Relaxed structures: Au5Ag4

In Au5Ag4, one Au atom in 15 (next to 4 Ag and 8 Au) was replaced by Cu, Ga or Hg. All runs used one cell of 27 atoms, in which the atoms and the lattice relaxed.

Au5Ag4 (I4/mmm), relaxed in r2SCAN+D3(BJ):
{"group": "I4/mmm", "cell": {"a": 8.683, "c": 4.062}, "sites": [["Ag", "8i", 0, 0.3344, 0], ["Au", "2a", 0, 0, 0], ["Au", "8h", 0.1675, 0.1675, 0.5]]}

Cu substituting for Au (next to 4 Ag and 8 Au) in Au5Ag4 (I4/mmm), 1 in 15, relaxed in r2SCAN:
{"group": "I4/mmm", "cell": {"a": 8.684, "c": 12.305}, "sites": [["Ag", "8i", 0, 0.3315, 0], ["Ag", "16n", 0, 0.3337, 0.3325], ["Au", "4e", 0, 0, 0.3326], ["Au", "8h", 0.1674, 0.1674, 0.5], ["Au", "16m", 0.165, 0.165, 0.1633], ["Cu", "2a", 0, 0, 0]]}

Cu substituting for Au (next to 4 Ag and 8 Au) in Au5Ag4 (I4/mmm), 1 in 15, relaxed in PBEsol:
{"group": "I4/mmm", "cell": {"a": 8.593, "c": 12.162}, "sites": [["Ag", "8i", 0, 0.3313, 0], ["Ag", "16n", 0, 0.334, 0.3327], ["Au", "4e", 0, 0, 0.3327], ["Au", "8h", 0.1673, 0.1673, 0.5], ["Au", "16m", 0.1652, 0.1652, 0.1638], ["Cu", "2a", 0, 0, 0]]}

Cu substituting for Au (next to 4 Ag and 8 Au) in Au5Ag4 (I4/mmm), 1 in 15, relaxed in r2SCAN+D3(BJ):
{"group": "I4/mmm", "cell": {"a": 8.63, "c": 12.2}, "sites": [["Ag", "8i", 0, 0.3318, 0], ["Ag", "16n", 0, 0.334, 0.3326], ["Au", "4e", 0, 0, 0.3326], ["Au", "8h", 0.1674, 0.1674, 0.5], ["Au", "16m", 0.1651, 0.1651, 0.1634], ["Cu", "2a", 0, 0, 0]]}

Ga substituting for Au (next to 4 Ag and 8 Au) in Au5Ag4 (I4/mmm), 1 in 15, relaxed in r2SCAN:
{"group": "I4/mmm", "cell": {"a": 8.677, "c": 12.45}, "sites": [["Ag", "8i", 0, 0.3344, 0], ["Ag", "16n", 0, 0.3332, 0.3322], ["Au", "4e", 0, 0, 0.3335], ["Au", "8h", 0.167, 0.167, 0.5], ["Au", "16m", 0.1664, 0.1664, 0.1641], ["Ga", "2a", 0, 0, 0]]}

Ga substituting for Au (next to 4 Ag and 8 Au) in Au5Ag4 (I4/mmm), 1 in 15, relaxed in PBEsol:
{"group": "I4/mmm", "cell": {"a": 8.573, "c": 12.336}, "sites": [["Ag", "8i", 0, 0.3338, 0], ["Ag", "16n", 0, 0.3336, 0.3325], ["Au", "4e", 0, 0, 0.3334], ["Au", "8h", 0.167, 0.167, 0.5], ["Au", "16m", 0.1664, 0.1664, 0.1646], ["Ga", "2a", 0, 0, 0]]}

Ga substituting for Au (next to 4 Ag and 8 Au) in Au5Ag4 (I4/mmm), 1 in 15, relaxed in r2SCAN+D3(BJ):
{"group": "I4/mmm", "cell": {"a": 8.629, "c": 12.327}, "sites": [["Ag", "8i", 0, 0.3346, 0], ["Ag", "16n", 0, 0.3336, 0.3323], ["Au", "4e", 0, 0, 0.3334], ["Au", "8h", 0.167, 0.167, 0.5], ["Au", "16m", 0.1663, 0.1663, 0.1641], ["Ga", "2a", 0, 0, 0]]}

Hg substituting for Au (next to 4 Ag and 8 Au) in Au5Ag4 (I4/mmm), 1 in 15, relaxed in r2SCAN:
{"group": "I4/mmm", "cell": {"a": 8.737, "c": 12.397}, "sites": [["Ag", "8i", 0, 0.3359, 0], ["Ag", "16n", 0, 0.3338, 0.3333], ["Au", "4e", 0, 0, 0.3336], ["Au", "8h", 0.1674, 0.1674, 0.5], ["Au", "16m", 0.1686, 0.1686, 0.1674], ["Hg", "2a", 0, 0, 0]]}

Hg substituting for Au (next to 4 Ag and 8 Au) in Au5Ag4 (I4/mmm), 1 in 15, relaxed in PBEsol:
{"group": "I4/mmm", "cell": {"a": 8.664, "c": 12.186}, "sites": [["Ag", "8i", 0, 0.3358, 0], ["Ag", "16n", 0, 0.334, 0.3333], ["Au", "4e", 0, 0, 0.3335], ["Au", "8h", 0.1672, 0.1672, 0.5], ["Au", "16m", 0.1684, 0.1684, 0.1673], ["Hg", "2a", 0, 0, 0]]}

Hg substituting for Au (next to 4 Ag and 8 Au) in Au5Ag4 (I4/mmm), 1 in 15, relaxed in r2SCAN+D3(BJ):
{"group": "I4/mmm", "cell": {"a": 8.707, "c": 12.225}, "sites": [["Ag", "8i", 0, 0.3362, 0], ["Ag", "16n", 0, 0.3342, 0.3333], ["Au", "4e", 0, 0, 0.3335], ["Au", "8h", 0.1674, 0.1674, 0.5], ["Au", "16m", 0.1686, 0.1686, 0.1673], ["Hg", "2a", 0, 0, 0]]}
